Relaxed structures: MgZnTe2

Biaxial strain was applied to MgZnTe2 in the (110) plane. Positive strain is tensile. The atoms and the rest of the lattice relaxed, so that the only stress is the imposed one.

MgZnTe2 (I-42d), relaxed in SG4 (VASP):
{"group": "I-42d", "cell": {"a": 6.276, "c": 12.384}, "sites": [["Mg", "4a", 0, 0, 0], ["Te", "8d", 0.2299, 0.75, 0.625], ["Zn", "4b", 0, 0, 0.5]]}

MgZnTe2 (I-42d), relaxed in LDA (GPAW):
{"group": "I-42d", "cell": {"a": 6.201, "c": 12.22}, "sites": [["Mg", "4a", 0, 0, 0], ["Te", "8d", 0.2285, 0.75, 0.625], ["Zn", "4b", 0, 0, 0.5]]}

MgZnTe2 (I-42d), relaxed in HSEsol+SOC (our DFT code):
{"group": "I-42d", "cell": {"a": 6.269, "c": 12.4}, "sites": [["Mg", "4a", 0, 0, 0], ["Te", "8d", 0.2312, 0.75, 0.625], ["Zn", "4b", 0, 0, 0.5]]}

MgZnTe2 (I-42d), -1% biaxial strain in the (110) plane, relaxed in HSE06 (our DFT code):
{"group": "Fdd2", "cell": {"a": 8.854, "b": 9.019, "c": 12.417}, "sites": [["Mg", "8a", 0, 0, 0.2486], ["Te", "16b", 0.0079, 0.2587, 0.1259], ["Zn", "8a", 0, 0, 0.7497]]}

MgZnTe2 (I-42d), -1% biaxial strain in the (110) plane, relaxed in PBEsol (our DFT code):
{"group": "Fdd2", "cell": {"a": 8.794, "b": 8.965, "c": 12.273}, "sites": [["Mg", "8a", 0, 0, 0.2483], ["Te", "16b", 0.0096, 0.2607, 0.126], ["Zn", "8a", 0, 0, 0.7498]]}

MgZnTe2 (I-42d), -1% biaxial strain in the (110) plane, relaxed in r2SCAN (our DFT code):
{"group": "Fdd2", "cell": {"a": 8.839, "b": 9.005, "c": 12.374}, "sites": [["Mg", "8a", 0, 0, 0.2515], ["Te", "16b", 0.0087, 0.2404, 0.8741], ["Zn", "8a", 0, 0, 0.7503]]}

MgZnTe2 (I-42d), -1% biaxial strain in the (110) plane, relaxed in SG4 (VASP):
{"group": "Fdd2", "cell": {"a": 8.787, "b": 8.961, "c": 12.261}, "sites": [["Mg", "8a", 0, 0, 0.2518], ["Te", "16b", 0.0094, 0.2394, 0.874], ["Zn", "8a", 0, 0, 0.7502]]}

MgZnTe2 (I-42d), -1% biaxial strain in the (110) plane, relaxed in HSEsol+SOC (our DFT code):
{"group": "Fdd2", "cell": {"a": 8.777, "b": 8.945, "c": 12.276}, "sites": [["Mg", "8a", 0, 0, 0.2515], ["Te", "16b", 0.0089, 0.2402, 0.8741], ["Zn", "8a", 0, 0, 0.7503]]}

MgZnTe2 (I-42d), -0.5% biaxial strain in the (110) plane, relaxed in HSE06 (our DFT code):
{"group": "Fdd2", "cell": {"a": 8.898, "b": 8.981, "c": 12.48}, "sites": [["Mg", "8a", 0, 0, 0.2493], ["Te", "16b", 0.0081, 0.2585, 0.1254], ["Zn", "8a", 0, 0, 0.7498]]}

MgZnTe2 (I-42d), -0.5% biaxial strain in the (110) plane, relaxed in PBEsol (our DFT code):
{"group": "Fdd2", "cell": {"a": 8.838, "b": 8.923, "c": 12.335}, "sites": [["Mg", "8a", 0, 0, 0.2508], ["Te", "16b", 0.0099, 0.2396, 0.8745], ["Zn", "8a", 0, 0, 0.7501]]}

MgZnTe2 (I-42d), -0.5% biaxial strain in the (110) plane, relaxed in r2SCAN (our DFT code):
{"group": "Fdd2", "cell": {"a": 8.884, "b": 8.966, "c": 12.436}, "sites": [["Mg", "8a", 0, 0, 0.2507], ["Te", "16b", 0.0089, 0.2406, 0.8746], ["Zn", "8a", 0, 0, 0.7501]]}

MgZnTe2 (I-42d), -0.5% biaxial strain in the (110) plane, relaxed in SG4 (VASP):
{"group": "Fdd2", "cell": {"a": 8.831, "b": 8.918, "c": 12.323}, "sites": [["Mg", "8a", 0, 0, 0.2509], ["Te", "16b", 0.0098, 0.2397, 0.8745], ["Zn", "8a", 0, 0, 0.7501]]}

MgZnTe2 (I-42d), -0.5% biaxial strain in the (110) plane, relaxed in HSEsol+SOC (our DFT code):
{"group": "Fdd2", "cell": {"a": 8.821, "b": 8.905, "c": 12.338}, "sites": [["Mg", "8a", 0, 0, 0.2493], ["Te", "16b", 0.0091, 0.2596, 0.1254], ["Zn", "8a", 0, 0, 0.7498]]}

MgZnTe2 (I-42d), +0.5% biaxial strain in the (110) plane, relaxed in HSE06 (our DFT code):
{"group": "Fdd2", "cell": {"a": 8.907, "b": 8.988, "c": 12.605}, "sites": [["Mg", "8a", 0, 0, 0.9994], ["Te", "16b", 0.0082, 0.2585, 0.8754], ["Zn", "8a", 0, 0, 0.4998]]}

MgZnTe2 (I-42d), +0.5% biaxial strain in the (110) plane, relaxed in PBEsol (our DFT code):
{"group": "Fdd2", "cell": {"a": 8.843, "b": 8.927, "c": 12.459}, "sites": [["Mg", "8a", 0, 0, 0.9992], ["Te", "16b", 0.01, 0.2605, 0.8754], ["Zn", "8a", 0, 0, 0.4999]]}

MgZnTe2 (I-42d), +0.5% biaxial strain in the (110) plane, relaxed in r2SCAN (our DFT code):
{"group": "Fdd2", "cell": {"a": 8.891, "b": 8.973, "c": 12.561}, "sites": [["Mg", "8a", 0, 0, 0.0007], ["Te", "16b", 0.009, 0.2406, 0.6246], ["Zn", "8a", 0, 0, 0.5001]]}

MgZnTe2 (I-42d), +0.5% biaxial strain in the (110) plane, relaxed in SG4 (VASP):
{"group": "Fdd2", "cell": {"a": 8.835, "b": 8.92, "c": 12.447}, "sites": [["Mg", "8a", 0, 0, 0.0008], ["Te", "16b", 0.0098, 0.2397, 0.6245], ["Zn", "8a", 0, 0, 0.5001]]}

MgZnTe2 (I-42d), +0.5% biaxial strain in the (110) plane, relaxed in HSEsol+SOC (our DFT code):
{"group": "Fdd2", "cell": {"a": 8.827, "b": 8.91, "c": 12.462}, "sites": [["Mg", "8a", 0, 0, 0.9993], ["Te", "16b", 0.0092, 0.2596, 0.8754], ["Zn", "8a", 0, 0, 0.4999]]}

MgZnTe2 (I-42d), +1% biaxial strain in the (110) plane, relaxed in HSE06 (our DFT code):
{"group": "Fdd2", "cell": {"a": 8.872, "b": 9.033, "c": 12.668}, "sites": [["Mg", "8a", 0, 0, 0.9988], ["Te", "16b", 0.008, 0.2587, 0.8758], ["Zn", "8a", 0, 0, 0.4997]]}

MgZnTe2 (I-42d), +1% biaxial strain in the (110) plane, relaxed in PBEsol (our DFT code):
{"group": "Fdd2", "cell": {"a": 8.805, "b": 8.971, "c": 12.521}, "sites": [["Mg", "8a", 0, 0, 0.0015], ["Te", "16b", 0.0097, 0.2393, 0.6241], ["Zn", "8a", 0, 0, 0.5002]]}

MgZnTe2 (I-42d), +1% biaxial strain in the (110) plane, relaxed in r2SCAN (our DFT code):
{"group": "Fdd2", "cell": {"a": 8.856, "b": 9.018, "c": 12.624}, "sites": [["Mg", "8a", 0, 0, 0.0013], ["Te", "16b", 0.0087, 0.2404, 0.6242], ["Zn", "8a", 0, 0, 0.5002]]}

MgZnTe2 (I-42d), +1% biaxial strain in the (110) plane, relaxed in SG4 (VASP):
{"group": "Fdd2", "cell": {"a": 8.795, "b": 8.965, "c": 12.509}, "sites": [["Mg", "8a", 0, 0, 0.9984], ["Te", "16b", 0.0096, 0.2606, 0.8759], ["Zn", "8a", 0, 0, 0.4998]]}

MgZnTe2 (I-42d), +1% biaxial strain in the (110) plane, relaxed in LDA (GPAW):
{"group": "Fdd2", "cell": {"a": 8.691, "b": 8.858, "c": 12.343}, "sites": [["Mg", "8a", 0, 0, 0.9985], ["Te", "16b", 0.0103, 0.2613, 0.8759], ["Zn", "8a", 0, 0, 0.4998]]}

MgZnTe2 (I-42d), +1% biaxial strain in the (110) plane, relaxed in HSEsol+SOC (our DFT code):
{"group": "Fdd2", "cell": {"a": 8.79, "b": 8.954, "c": 12.524}, "sites": [["Mg", "8a", 0, 0, 0.9986], ["Te", "16b", 0.009, 0.2598, 0.8758], ["Zn", "8a", 0, 0, 0.4997]]}

MgZnTe2 (I-42d), +1% biaxial strain in the (110) plane, other dimensions held, relaxed in HSE06 (our DFT code):
{"group": "Fdd2", "cell": {"a": 8.943, "b": 9.033, "c": 12.668}, "sites": [["Mg", "8a", 0, 0, 0.9993], ["Te", "16b", 0.0082, 0.2586, 0.8754], ["Zn", "8a", 0, 0, 0.4998]]}

MgZnTe2 (I-42d), +1% biaxial strain in the (110) plane, other dimensions held, relaxed in PBEsol (our DFT code):
{"group": "Fdd2", "cell": {"a": 8.883, "b": 8.971, "c": 12.521}, "sites": [["Mg", "8a", 0, 0, 0.0008], ["Te", "16b", 0.0101, 0.2394, 0.6246], ["Zn", "8a", 0, 0, 0.5001]]}

MgZnTe2 (I-42d), +1% biaxial strain in the (110) plane, other dimensions held, relaxed in r2SCAN (our DFT code):
{"group": "Fdd2", "cell": {"a": 8.928, "b": 9.018, "c": 12.624}, "sites": [["Mg", "8a", 0, 0, 0.0007], ["Te", "16b", 0.009, 0.2406, 0.6246], ["Zn", "8a", 0, 0, 0.5001]]}

MgZnTe2 (I-42d), +1% biaxial strain in the (110) plane, other dimensions held, relaxed in SG4 (VASP):
{"group": "Fdd2", "cell": {"a": 8.876, "b": 8.965, "c": 12.509}, "sites": [["Mg", "8a", 0, 0, 0.9992], ["Te", "16b", 0.0099, 0.2604, 0.8755], ["Zn", "8a", 0, 0, 0.4999]]}

MgZnTe2 (I-42d), +1% biaxial strain in the (110) plane, other dimensions held, relaxed in HSEsol+SOC (our DFT code):
{"group": "Fdd2", "cell": {"a": 8.866, "b": 8.954, "c": 12.524}, "sites": [["Mg", "8a", 0, 0, 0.9993], ["Te", "16b", 0.0092, 0.2597, 0.8754], ["Zn", "8a", 0, 0, 0.4998]]}
